ScBiS2 (P1)

The starting structure is a calculated one from the Alexandria database (agm003138827).

Method
PBEsol: plane-wave DFT (our DFT code), gave the structure
HSE06: hybrid DFT (VASP), relaxed for itself
r2SCAN: meta-GGA DFT (our DFT code), relaxed for itself
MGGAC: meta-GGA DFT (VASP), at the PBEsol geometry

Computing times, on virtual CPUs of a shared AMD EPYC server
Method | k-points | One run
PBEsol (our DFT code) | 7×4×3 | 45 s on 1 CPU
r2SCAN (our DFT code) | 7×4×3 | 45 s on 1 CPU
MGGAC (VASP) | 7×4×3 | not given
r2SCANh (VASP) | 4×2×2 | not given
HSE06 (VASP) | 4×3×2 | not given
One run is the wall time to compute the 8-atom cell from scratch, at fixed geometry with those k-points, plus any analysis of its bands, orbitals and charges, which differs between methods. Semilocal runs correct the energies, forces and stresses of HSE06 (VASP) for a coarse k-mesh, and a single run's time leaves them out.

Spin-orbit coupling is left out of the properties listed below, though the crystal holds Bi. The formation energy's elemental references include the S8 molecule. MGGAC is a meta-GGA whose exchange comes from a model hole and depends on the kinetic energy density alone. The HSE06 k-mesh is coarse, which can put its gap about 0.1 eV off.

Structure
The crystal is triclinic (P1). Its primitive cell in POSCAR format:
ScBiS2
1.0
3.8554 -0.002 -0.0007
-0.0478 6.3097 0.0143
-0.9541 -0.4918 8.0152
S Sc Bi
4 2 2
Direct
0.0707 0.0843 0.3274
0.1615 0.7926 0.6751
0.5783 0.5963 0.327
0.6581 0.2972 0.6688
0.1145 0.4379 0.4997
0.6156 0.9467 0.5061
0.9967 0.0065 0.9959
0.4849 0.64 0.9979

Sc has 6 S at 2.50 to 2.62 Å.

Properties
Property | Method and value
Band gap (eV) | PBEsol gives 0.02, HSE06 gives 0.90, r2SCAN gives 0.54, MGGAC gives 0.40
Formation energy (eV/atom) | PBEsol gives −1.268, HSE06 gives −1.366, r2SCAN gives −1.441
Volume per atom (Å³) | PBEsol gives 24.38, HSE06 gives 25.54, r2SCAN gives 25.60
Bulk modulus (GPa) | PBEsol gives 43, r2SCAN gives 43
Harmonic-mean electron mass (m_e) | HSE06 gives 0.471, MGGAC gives 0.489
Harmonic-mean hole mass (m_e) | HSE06 gives 0.22, r2SCAN gives 0.21, MGGAC gives 0.24
Shear modulus (GPa) | PBEsol gives 18, r2SCAN gives 17

Stability
At 0 K, PBEsol finds no imaginary vibration at the zone centre. The machine-learned potential PET-MAD-S 1.6 relaxes the crystal into a higher symmetry, or very nearly so.